Relaxed structures: Mg4Zn3

In Mg4Zn3, one Mg atom in 16 (next to 8 Mg and 6 Zn) was replaced by Li, Cu or Ag. All runs used one cell of 28 atoms, in which the atoms and the lattice relaxed.

Mg4Zn3 (R-3), relaxed in r2SCAN:
{"group": "R-3", "cell": {"a": 12.346, "c": 5.745}, "sites": [["Mg", "3a", 0, 0, 0], ["Mg", "3b", 0, 0, 0.5], ["Mg", "18f", 0.0509, 0.8019, 0.1803], ["Zn", "18f", 0.0501, 0.8165, 0.687]]}

Mg4Zn3 (R-3), relaxed in PBEsol:
{"group": "R-3", "cell": {"a": 12.328, "c": 5.733}, "sites": [["Mg", "3a", 0, 0, 0], ["Mg", "3b", 0, 0, 0.5], ["Mg", "18f", 0.0511, 0.8018, 0.1814], ["Zn", "18f", 0.0505, 0.8167, 0.6881]]}

Mg4Zn3 (R-3), relaxed in r2SCAN+rVV10+SOC:
{"group": "R-3", "cell": {"a": 12.305, "c": 5.725}, "sites": [["Mg", "3a", 0, 0, 0], ["Mg", "3b", 0, 0, 0.5], ["Mg", "18f", 0.0509, 0.8021, 0.1802], ["Zn", "18f", 0.0501, 0.8164, 0.6867]]}

Mg4Zn3 (R-3), relaxed in HSE06:
{"group": "R-3", "cell": {"a": 12.51, "c": 5.809}, "sites": [["Mg", "3a", 0, 0, 0], ["Mg", "3b", 0, 0, 0.5], ["Mg", "18f", 0.0508, 0.8024, 0.1806], ["Zn", "18f", 0.0501, 0.8159, 0.6863]]}

Li substituting for Mg (next to 8 Mg and 6 Zn) in Mg4Zn3 (R-3), 1 in 16, relaxed in r2SCAN:
{"group": "R-3", "cell": {"a": 12.297, "c": 11.43}, "sites": [["Li", "3a", 0, 0, 0], ["Mg", "3b", 0, 0, 0.5], ["Mg", "6c", 0, 0, 0.2444], ["Mg", "18f", 0.0492, 0.8063, 0.9126], ["Mg", "18f", 0.0508, 0.8019, 0.4108], ["Zn", "18f", 0.0483, 0.8127, 0.1597], ["Zn", "18f", 0.0503, 0.8165, 0.658]]}

Li substituting for Mg (next to 8 Mg and 6 Zn) in Mg4Zn3 (R-3), 1 in 16, relaxed in PBEsol:
{"group": "R-3", "cell": {"a": 12.269, "c": 11.417}, "sites": [["Li", "3a", 0, 0, 0], ["Mg", "3b", 0, 0, 0.5], ["Mg", "6c", 0, 0, 0.2442], ["Mg", "18f", 0.0493, 0.8064, 0.9122], ["Mg", "18f", 0.0511, 0.8019, 0.4102], ["Zn", "18f", 0.0484, 0.8124, 0.1591], ["Zn", "18f", 0.0508, 0.8166, 0.6574]]}

Li substituting for Mg (next to 8 Mg and 6 Zn) in Mg4Zn3 (R-3), 1 in 16, relaxed in r2SCAN+rVV10+SOC:
{"group": "R-3", "cell": {"a": 12.254, "c": 11.389}, "sites": [["Li", "3a", 0, 0, 0], ["Mg", "3b", 0, 0, 0.5], ["Mg", "6c", 0, 0, 0.2443], ["Mg", "18f", 0.0491, 0.8064, 0.9128], ["Mg", "18f", 0.0508, 0.802, 0.4109], ["Zn", "18f", 0.0482, 0.8124, 0.1599], ["Zn", "18f", 0.0503, 0.8164, 0.6582]]}

Li substituting for Mg (next to 8 Mg and 6 Zn) in Mg4Zn3 (R-3), 1 in 16, relaxed in HSE06:
{"group": "R-3", "cell": {"a": 12.448, "c": 11.573}, "sites": [["Li", "3a", 0, 0, 0], ["Mg", "3b", 0, 0, 0.5], ["Mg", "6c", 0, 0, 0.2443], ["Mg", "18f", 0.0488, 0.8068, 0.9125], ["Mg", "18f", 0.051, 0.8025, 0.4106], ["Zn", "18f", 0.048, 0.8117, 0.1597], ["Zn", "18f", 0.0507, 0.816, 0.6582]]}

Cu substituting for Mg (next to 8 Mg and 6 Zn) in Mg4Zn3 (R-3), 1 in 16, relaxed in r2SCAN:
{"group": "R-3", "cell": {"a": 12.251, "c": 11.33}, "sites": [["Cu", "3a", 0, 0, 0], ["Mg", "3b", 0, 0, 0.5], ["Mg", "6c", 0, 0, 0.2379], ["Mg", "18f", 0.0439, 0.8106, 0.9182], ["Mg", "18f", 0.0523, 0.8022, 0.4141], ["Zn", "18f", 0.0422, 0.8061, 0.1657], ["Zn", "18f", 0.0526, 0.8194, 0.6629]]}

Cu substituting for Mg (next to 8 Mg and 6 Zn) in Mg4Zn3 (R-3), 1 in 16, relaxed in PBEsol:
{"group": "R-3", "cell": {"a": 12.224, "c": 11.316}, "sites": [["Cu", "3a", 0, 0, 0], ["Mg", "3b", 0, 0, 0.5], ["Mg", "6c", 0, 0, 0.2376], ["Mg", "18f", 0.0431, 0.8105, 0.9184], ["Mg", "18f", 0.0529, 0.8023, 0.4143], ["Zn", "18f", 0.0413, 0.8052, 0.1658], ["Zn", "18f", 0.0533, 0.8199, 0.6633]]}

Cu substituting for Mg (next to 8 Mg and 6 Zn) in Mg4Zn3 (R-3), 1 in 16, relaxed in r2SCAN+rVV10+SOC:
{"group": "R-3", "cell": {"a": 12.207, "c": 11.29}, "sites": [["Cu", "3a", 0, 0, 0], ["Mg", "3b", 0, 0, 0.5], ["Mg", "6c", 0, 0, 0.238], ["Mg", "18f", 0.0439, 0.8105, 0.9181], ["Mg", "18f", 0.0523, 0.8023, 0.4142], ["Zn", "18f", 0.0422, 0.8061, 0.1656], ["Zn", "18f", 0.0527, 0.8192, 0.663]]}

Cu substituting for Mg (next to 8 Mg and 6 Zn) in Mg4Zn3 (R-3), 1 in 16, relaxed in HSE06:
{"group": "R-3", "cell": {"a": 12.411, "c": 11.475}, "sites": [["Cu", "3a", 0, 0, 0], ["Mg", "3b", 0, 0, 0.5], ["Mg", "6c", 0, 0, 0.2379], ["Mg", "18f", 0.0428, 0.8106, 0.9183], ["Mg", "18f", 0.0528, 0.8031, 0.4144], ["Zn", "18f", 0.0413, 0.8046, 0.166], ["Zn", "18f", 0.0533, 0.8191, 0.6637]]}

Ag substituting for Mg (next to 8 Mg and 6 Zn) in Mg4Zn3 (R-3), 1 in 16, relaxed in r2SCAN:
{"group": "R-3", "cell": {"a": 12.291, "c": 11.404}, "sites": [["Ag", "3a", 0, 0, 0], ["Mg", "3b", 0, 0, 0.5], ["Mg", "6c", 0, 0, 0.2431], ["Mg", "18f", 0.048, 0.8082, 0.9144], ["Mg", "18f", 0.051, 0.8021, 0.4117], ["Zn", "18f", 0.0473, 0.8092, 0.1628], ["Zn", "18f", 0.0511, 0.8173, 0.6593]]}

Ag substituting for Mg (next to 8 Mg and 6 Zn) in Mg4Zn3 (R-3), 1 in 16, relaxed in PBEsol:
{"group": "R-3", "cell": {"a": 12.261, "c": 11.387}, "sites": [["Ag", "3a", 0, 0, 0], ["Mg", "3b", 0, 0, 0.5], ["Mg", "6c", 0, 0, 0.2429], ["Mg", "18f", 0.0478, 0.8083, 0.9143], ["Mg", "18f", 0.0515, 0.8021, 0.4114], ["Zn", "18f", 0.047, 0.8088, 0.1625], ["Zn", "18f", 0.0516, 0.8175, 0.6592]]}

Ag substituting for Mg (next to 8 Mg and 6 Zn) in Mg4Zn3 (R-3), 1 in 16, relaxed in r2SCAN+rVV10+SOC:
{"group": "R-3", "cell": {"a": 12.246, "c": 11.362}, "sites": [["Ag", "3a", 0, 0, 0], ["Mg", "3b", 0, 0, 0.5], ["Mg", "6c", 0, 0, 0.2432], ["Mg", "18f", 0.048, 0.8082, 0.9144], ["Mg", "18f", 0.0511, 0.8022, 0.4118], ["Zn", "18f", 0.0472, 0.8092, 0.1628], ["Zn", "18f", 0.0511, 0.8171, 0.6595]]}

Ag substituting for Mg (next to 8 Mg and 6 Zn) in Mg4Zn3 (R-3), 1 in 16, relaxed in HSE06:
{"group": "R-3", "cell": {"a": 12.447, "c": 11.544}, "sites": [["Ag", "3a", 0, 0, 0], ["Mg", "3b", 0, 0, 0.5], ["Mg", "6c", 0, 0, 0.2431], ["Mg", "18f", 0.0474, 0.8085, 0.9144], ["Mg", "18f", 0.0514, 0.8029, 0.4117], ["Zn", "18f", 0.0467, 0.8082, 0.163], ["Zn", "18f", 0.0515, 0.8169, 0.6599]]}
